Relaxed structures: InAl5Sb6

In InAl5Sb6, one Al atom in 10 (site 3 of 5) was replaced by Ti or Pb. All runs used one cell of 24 atoms, in which the atoms and the lattice relaxed.

InAl5Sb6 (Pm), relaxed in r2SCAN (our DFT code):
{"group": "Pm", "cell": {"a": 7.643, "b": 4.411, "c": 10.798, "beta": 90.02}, "sites": [["Al", "1a", 0.3352, 0, 0.3332], ["Al", "1a", 0.6643, 0, 0.6673], ["Al", "1b", 0.1694, 0.5, 0.6617], ["Al", "1b", 0.4997, 0.5, 0], ["Al", "1b", 0.8311, 0.5, 0.3389], ["In", "1a", 0.0006, 0, 0.9989], ["Sb", "1a", 0.0007, 0, 0.7381], ["Sb", "1a", 0.3454, 0, 0.0859], ["Sb", "1a", 0.6648, 0, 0.4198], ["Sb", "1b", 0.1681, 0.5, 0.4131], ["Sb", "1b", 0.4997, 0.5, 0.751], ["Sb", "1b", 0.821, 0.5, 0.0921]]}

InAl5Sb6 (Pm), relaxed in SOGGA11 (VASP):
{"group": "Pm", "cell": {"a": 7.646, "b": 4.415, "c": 10.799, "beta": 90.01}, "sites": [["Al", "1a", 0.3351, 0, 0.6675], ["Al", "1a", 0.6625, 0, 0.3321], ["Al", "1b", 0.1709, 0.5, 0.3396], ["Al", "1b", 0.5006, 0.5, 0.9997], ["Al", "1b", 0.8306, 0.5, 0.6582], ["In", "1a", 0.0008, 0, 0.0027], ["Sb", "1a", 0.0005, 0, 0.2655], ["Sb", "1a", 0.3477, 0, 0.9143], ["Sb", "1a", 0.6633, 0, 0.5792], ["Sb", "1b", 0.1687, 0.5, 0.5881], ["Sb", "1b", 0.4996, 0.5, 0.2481], ["Sb", "1b", 0.8198, 0.5, 0.905]]}

InAl5Sb6 (Pm), relaxed in r2SCAN+rVV10 (our DFT code):
{"group": "Pm", "cell": {"a": 7.616, "b": 4.396, "c": 10.76, "beta": 90.02}, "sites": [["Al", "1a", 0.3352, 0, 0.3331], ["Al", "1a", 0.6643, 0, 0.6674], ["Al", "1b", 0.1695, 0.5, 0.6617], ["Al", "1b", 0.4996, 0.5, 0], ["Al", "1b", 0.8311, 0.5, 0.3389], ["In", "1a", 0.0006, 0, 0.9988], ["Sb", "1a", 0.0007, 0, 0.7382], ["Sb", "1a", 0.3454, 0, 0.0859], ["Sb", "1a", 0.6648, 0, 0.4198], ["Sb", "1b", 0.1681, 0.5, 0.4131], ["Sb", "1b", 0.4997, 0.5, 0.751], ["Sb", "1b", 0.8211, 0.5, 0.092]]}

InAl5Sb6 (Pm), relaxed in HSE06 (our DFT code):
{"group": "Pm", "cell": {"a": 7.631, "b": 4.404, "c": 10.791, "beta": 90.03}, "sites": [["Al", "1a", 0.3353, 0, 0.3332], ["Al", "1a", 0.6644, 0, 0.6672], ["Al", "1b", 0.1694, 0.5, 0.6617], ["Al", "1b", 0.4997, 0.5, 0.9999], ["Al", "1b", 0.8311, 0.5, 0.3388], ["In", "1a", 0.0006, 0, 0.999], ["Sb", "1a", 0.0006, 0, 0.7384], ["Sb", "1a", 0.3453, 0, 0.086], ["Sb", "1a", 0.6648, 0, 0.4198], ["Sb", "1b", 0.1681, 0.5, 0.4132], ["Sb", "1b", 0.4997, 0.5, 0.7509], ["Sb", "1b", 0.8211, 0.5, 0.0919]]}

Ti substituting for Al (site 3 of 5) in InAl5Sb6 (Pm), 1 in 10, spin-polarized, relaxed in r2SCAN (our DFT code):
24
Lattice="-7.6554 4.4364 -0.036 7.6554 4.4364 0.036 -0.0509 -4.4364 -10.814" pbc="T T T"
In -0.067 0.001 -10.807
In 7.588 -0.001 -10.771
Al 3.773 2.218 -10.792
Sb -3.907 2.218 -8.189
Sb 3.794 2.218 -8.098
Sb -0.035 -0.027 -7.976
Sb -0.035 4.463 -7.976
Al -5.118 0.004 -7.247
Al 2.537 -0.004 -7.211
Ti -1.356 2.218 -7.164
Al 6.333 2.218 -7.128
Sb 2.563 -0.008 -4.53
Sb 2.563 4.444 -4.53
Sb -1.27 2.218 -4.425
Sb 6.358 2.218 -4.434
Al -6.372 2.218 -3.691
Al 1.306 2.218 -3.657
Al -2.57 4.439 -3.607
Al 5.085 4.434 -3.571
Sb 1.347 2.218 -0.999
Sb 1.363 6.655 -0.981
Sb -2.66 4.44 -0.935
Sb 4.995 4.433 -0.899
Al 3.793 2.218 -0.007

Ti substituting for Al (site 3 of 5) in InAl5Sb6 (Pm), 1 in 10, spin-polarized, relaxed in PBEsol (our DFT code):
24
Lattice="-7.6322 4.4074 -0.0102 7.6322 4.4074 0.0102 -0.0145 -4.4074 -10.7624" pbc="T T T"
In -0.025 0.001 -10.761
In 7.607 -0.001 -10.751
Al 3.802 2.204 -10.751
Sb -3.828 2.204 -8.109
Sb 3.816 2.204 -8.072
Sb -0.009 0.004 -7.946
Sb -0.009 4.404 -7.946
Al -5.072 0.005 -7.201
Al 2.56 -0.005 -7.191
Ti -1.312 2.204 -7.103
Al 6.342 2.204 -7.123
Sb 2.557 -0.004 -4.519
Sb 2.557 4.412 -4.519
Sb -1.284 2.204 -4.404
Sb 6.349 2.204 -4.439
Al -6.347 2.204 -3.656
Al 1.299 2.204 -3.655
Al -2.566 4.419 -3.579
Al 5.066 4.395 -3.568
Sb 1.351 2.204 -1
Sb 1.365 6.611 -0.985
Sb -2.646 4.412 -0.918
Sb 4.986 4.403 -0.908
Al 3.794 2.204 -0.005

Ti substituting for Al (site 3 of 5) in InAl5Sb6 (Pm), 1 in 10, spin-polarized, relaxed in SOGGA11 (VASP):
24
Lattice="-7.6727 4.4286 -0.0267 7.6727 4.4286 0.0267 -0.0379 -4.4286 -10.8071" pbc="T T T"
In -0.063 0.018 -10.779
In -0.063 4.41 -10.779
Sb -3.894 2.214 -8.196
Sb 3.837 2.214 -8.118
Sb -0.003 0.006 -7.929
Sb -0.003 4.423 -7.929
Al -5.084 -0.001 -7.253
Al 2.589 0.001 -7.227
Ti -1.377 2.214 -7.093
Al 6.361 2.214 -7.137
Sb 2.589 -0.01 -4.549
Sb 2.589 4.438 -4.549
Sb -1.289 2.214 -4.356
Sb 6.375 2.214 -4.443
Al -6.382 2.214 -3.726
Al 1.326 2.214 -3.71
Al -2.581 4.449 -3.58
Al 5.092 4.409 -3.553
Sb 1.319 2.214 -1.044
Sb 1.386 6.643 -1.026
Sb -2.69 4.447 -0.916
Sb 4.983 4.41 -0.889
Al -3.843 2.214 -0.021
Al 3.752 2.214 -0.024

Ti substituting for Al (site 3 of 5) in InAl5Sb6 (Pm), 1 in 10, spin-polarized, relaxed in r2SCAN+rVV10 (our DFT code):
24
Lattice="-7.6267 4.4211 -0.0386 7.6267 4.4211 0.0386 -0.0545 -4.4211 -10.7735" pbc="T T T"
In -0.073 0.003 -10.764
In 7.554 -0.003 -10.725
Al 3.757 2.211 -10.749
Sb -3.896 2.211 -8.163
Sb 3.779 2.211 -8.066
Sb -0.037 -0.024 -7.945
Sb -0.037 4.445 -7.945
Al -5.1 0.004 -7.223
Al 2.527 -0.004 -7.184
Ti -1.357 2.211 -7.138
Al 6.306 2.211 -7.099
Sb 2.554 -0.008 -4.512
Sb 2.554 4.429 -4.512
Sb -1.265 2.211 -4.41
Sb 6.334 2.211 -4.414
Al -6.349 2.211 -3.679
Al 1.301 2.211 -3.645
Al -2.561 4.423 -3.595
Al 5.066 4.42 -3.556
Sb 1.336 2.211 -0.994
Sb 1.358 6.632 -0.976
Sb -2.651 4.425 -0.933
Sb 4.976 4.417 -0.894
Al 3.775 2.211 -0.008

Ti substituting for Al (site 3 of 5) in InAl5Sb6 (Pm), 1 in 10, spin-polarized, relaxed in HSE06 (our DFT code):
24
Lattice="-7.6475 4.4301 -0.0349 7.6475 4.4301 0.0349 -0.0493 -4.4301 -10.8082" pbc="T T T"
In -0.065 -0.001 -10.803
In 7.583 0.001 -10.768
Al 3.771 2.215 -10.786
Sb -3.915 2.215 -8.189
Sb 3.791 2.215 -8.093
Sb -0.03 -0.037 -7.977
Sb -0.03 4.467 -7.977
Al -5.114 0.004 -7.241
Al 2.533 -0.004 -7.206
Ti -1.356 2.215 -7.164
Al 6.324 2.215 -7.121
Sb 2.562 -0.008 -4.527
Sb 2.562 4.438 -4.527
Sb -1.264 2.215 -4.414
Sb 6.352 2.215 -4.431
Al -6.365 2.215 -3.686
Al 1.308 2.215 -3.654
Al -2.567 4.431 -3.604
Al 5.081 4.43 -3.569
Sb 1.347 2.215 -0.999
Sb 1.361 6.645 -0.978
Sb -2.655 4.433 -0.934
Sb 4.992 4.427 -0.899
Al 3.79 2.215 -0.01

Pb substituting for Al (site 3 of 5) in InAl5Sb6 (Pm), 1 in 10, relaxed in r2SCAN (our DFT code):
24
Lattice="-7.7246 4.4452 -0.0058 7.7246 4.4452 0.0058 -0.0082 -4.4452 -10.9017" pbc="T T T"
Al -3.865 -2.223 -10.902
Sb -4.168 2.223 -8.289
Sb 3.887 2.223 -8.182
Sb 0.084 -0.126 -8.128
Sb 0.084 4.572 -8.128
Al 2.587 0.03 -7.261
Al 2.587 4.416 -7.261
Pb -1.419 2.223 -7.207
Al 6.435 2.223 -7.204
Sb 2.611 -0.007 -4.579
Sb 2.611 4.452 -4.579
Sb 6.443 2.223 -4.494
Sb -1.283 2.223 -4.241
Al -6.406 2.223 -3.696
Al 1.345 2.223 -3.715
Al 5.134 4.42 -3.577
Al -2.591 4.471 -3.583
Sb 1.396 2.223 -1.072
Sb 1.394 6.668 -1.004
Sb 5.052 4.429 -0.896
Sb -2.673 4.461 -0.901
In 0.012 0.021 -0.043
Al 3.822 2.223 -0.016
In 0.012 4.425 -0.043

Pb substituting for Al (site 3 of 5) in InAl5Sb6 (Pm), 1 in 10, relaxed in PBEsol (our DFT code):
24
Lattice="-7.692 4.4287 -0.0041 7.692 4.4287 0.0041 -0.0058 -4.4287 -10.8513" pbc="T T T"
Sb -4.175 2.214 -8.248
Sb 0.085 -0.115 -8.089
Sb 3.885 2.214 -8.148
Sb 0.085 4.544 -8.089
Al 2.581 0.043 -7.223
Pb -1.435 2.214 -7.181
Al 6.418 2.214 -7.173
Al 2.581 4.386 -7.223
Sb 2.602 -0.007 -4.553
Sb 2.602 4.436 -4.553
Sb 6.419 2.214 -4.475
Sb -1.282 2.214 -4.23
Al -6.377 2.214 -3.678
Al 1.337 2.214 -3.708
Al 5.115 4.4 -3.562
Al -2.577 4.457 -3.566
Sb 1.387 2.214 -1.07
Sb 1.388 6.643 -0.997
Sb -2.655 4.444 -0.894
Sb 5.037 4.413 -0.89
In 0.017 0.021 -0.041
Al -3.836 2.214 -0.002
Al 3.807 2.214 -0.018
In 0.017 4.408 -0.041

Pb substituting for Al (site 3 of 5) in InAl5Sb6 (Pm), 1 in 10, relaxed in SOGGA11 (VASP) (doubtful: this method may have relaxed the cell to another structure than the given one):
24
Lattice="-7.7375 4.4137 -0.0038 7.7375 4.4137 0.0038 -0.0055 -4.4137 -10.7787" pbc="T T T"
In -7.638 0.033 -10.671
In 0.1 -0.033 -10.668
Sb -4.823 2.207 -8.359
Sb 4.103 2.207 -8.111
Sb 0.136 0.05 -7.83
Sb 0.136 4.364 -7.83
Pb -1.898 2.207 -7.502
Al -1.109 -2.207 -7.099
Al 2.724 0.136 -7.082
Al 2.724 4.278 -7.082
Sb -1.386 2.207 -4.525
Sb 2.701 0.002 -4.433
Sb 6.49 2.207 -4.408
Sb 2.701 4.411 -4.433
Al 1.233 2.207 -3.906
Al -6.391 2.207 -3.657
Al -2.5 4.421 -3.476
Al 5.237 4.406 -3.472
Sb 1.274 2.207 -1.251
Sb 1.445 6.621 -0.976
Sb 5.138 4.37 -0.797
Sb -2.6 4.457 -0.801
Al 3.694 2.207 -0.162
Al -3.814 2.207 -0.03

Pb substituting for Al (site 3 of 5) in InAl5Sb6 (Pm), 1 in 10, relaxed in r2SCAN+rVV10 (our DFT code):
24
Lattice="-7.6956 4.4277 -0.0067 7.6956 4.4277 0.0067 -0.0094 -4.4277 -10.859" pbc="T T T"
Al -3.849 -2.214 -10.86
Sb -4.171 2.214 -8.26
Sb 3.877 2.214 -8.151
Sb 0.08 -0.118 -8.094
Sb 0.08 4.545 -8.094
Al 2.576 0.037 -7.231
Pb -1.432 2.214 -7.18
Al 6.413 2.214 -7.175
Al 2.576 4.391 -7.231
Sb 2.604 -0.008 -4.56
Sb 2.604 4.435 -4.56
Sb 6.421 2.214 -4.476
Sb -1.277 2.214 -4.225
Al -6.381 2.214 -3.683
Al 1.341 2.214 -3.705
Al 5.117 4.401 -3.563
Al -2.578 4.454 -3.569
Sb 1.39 2.214 -1.069
Sb 1.39 6.641 -1
Sb -2.66 4.444 -0.897
Sb 5.036 4.412 -0.891
In 0.013 0.019 -0.041
Al 3.808 2.214 -0.017
In 0.013 4.408 -0.041

Pb substituting for Al (site 3 of 5) in InAl5Sb6 (Pm), 1 in 10, relaxed in HSE06 (our DFT code):
24
Lattice="-7.7097 4.4448 -0.0026 7.7097 4.4448 0.0026 -0.0037 -4.4448 -10.8821" pbc="T T T"
Al 3.852 2.222 -10.874
Sb -4.104 2.222 -8.252
Sb 3.866 2.222 -8.162
Sb 0.099 -0.171 -8.117
Sb 0.099 4.616 -8.117
Al 2.593 0.014 -7.242
Pb -1.342 2.222 -7.234
Al 6.403 2.222 -7.178
Al 2.593 4.43 -7.242
Sb 2.593 -0.009 -4.565
Sb 2.593 4.453 -4.565
Sb 6.418 2.222 -4.477
Sb -1.294 2.222 -4.274
Al -6.403 2.222 -3.679
Al 1.328 2.222 -3.713
Al 5.115 4.426 -3.576
Al -2.594 4.464 -3.579
Sb 1.396 2.222 -1.072
Sb 1.382 6.667 -0.992
Sb 5.04 4.433 -0.897
Sb -2.67 4.457 -0.9
In 0.011 0.029 -0.046
Al 3.817 2.222 -0.012
In 0.011 4.416 -0.046
